Ga5BN6 (P3m1)

Ga5BN6 was built from Ga5AlAs6 (P3m1; itself made from GaAs by substitution) by replacing As by P, then replacing P by N, then replacing Al by B.

r2SCAN: meta-GGA DFT (our DFT code), gave the structure
HSE06: hybrid DFT (our DFT code), at the r2SCAN geometry
PBEsol: plane-wave DFT (our DFT code), relaxed for itself

Computing times, on virtual CPUs of a shared AMD EPYC server
Method | k-points | One run
r2SCAN (our DFT code) | 10×10×2 | 38 s on 1 CPU
PBEsol (our DFT code) | 10×10×2 | 34 s on 1 CPU
r2SCAN+SOC (our DFT code) | 10×10×2 | 2.3 min on 6 CPUs
DSH+SOC (our DFT code) | 6×6×1 | 4.4 min on 2 CPUs
HSE06 (our DFT code) | 5×5×1 | 38 s on 1 CPU
RPA@r2SCAN (VASP) | n/a | not given
One run is the wall time to compute the 12-atom cell from scratch, at fixed geometry with those k-points, plus any analysis of its bands, orbitals and charges, which differs between methods. One run of DSH+SOC (our DFT code) leaves out the run for its permittivity. Semilocal runs correct the energies, forces and stresses of HSE06 (our DFT code) for a coarse k-mesh, and a single run's time leaves them out. The RPA's time for a cell covers about twenty starts of its program, on the primitive cell and several k-meshes, which count as one run.

A machine-learned potential finds that this structure, once disturbed, distorts and gains at least 79 meV per atom. The HSE06 k-mesh is coarse, which can put its gap about 0.05 eV off.

Band gap (eV): r2SCAN gives 2.44, HSE06 gives 3.32, PBEsol gives 2.00
Formation energy (eV/atom): r2SCAN gives −0.559, PBEsol gives −0.512
Volume per atom (Å³): r2SCAN gives 10.50, PBEsol gives 10.48
Mean static permittivity: r2SCAN gives 15.5, PBEsol gives 13.9

In r2SCAN the gap is direct; the valence edge is mainly N p; the conduction edge is mainly Ga s and N s. In VASP, PBEsol gives a formation energy of −0.553 eV/atom (while in our DFT code it gives −0.512 eV/atom). The tight-binding model GFN1-xTB disagrees on the volume per atom, giving 11.55 Å³.

At 0 K, r2SCAN finds no imaginary vibration at the zone centre, though the machine-learned potential PET-OMAD-S finds it unstable, with imaginary vibration in a supercell of 48 atoms (down to 272i cm⁻¹). The RPA's numerical error is about 5 meV per atom in a crystal with a clear gap and 15 in one without, or at times three times that, so it doesn't resolve smaller differences. In RPA@r2SCAN (VASP), at the r2SCAN geometry, this crystal's formation energy from the elements is −0.538 eV/atom.

Trigonal, P3m1 (No. 156), with a = 3.098 Å, c = 15.157 Å
B 1b (1/3, 2/3, 0.1751)
Ga 1a (0, 0, 0.0132), 1c (2/3, 1/3, 0.3197), 1a (0, 0, 0.4931), 1b (1/3, 2/3, 0.6665), 1c (2/3, 1/3, 0.8399)
N 1a (0, 0, 0.1413), 1b (1/3, 2/3, 0.2741), 1c (2/3, 1/3, 0.4466), 1a (0, 0, 0.6201), 1b (1/3, 2/3, 0.7935), 1c (2/3, 1/3, 0.9669)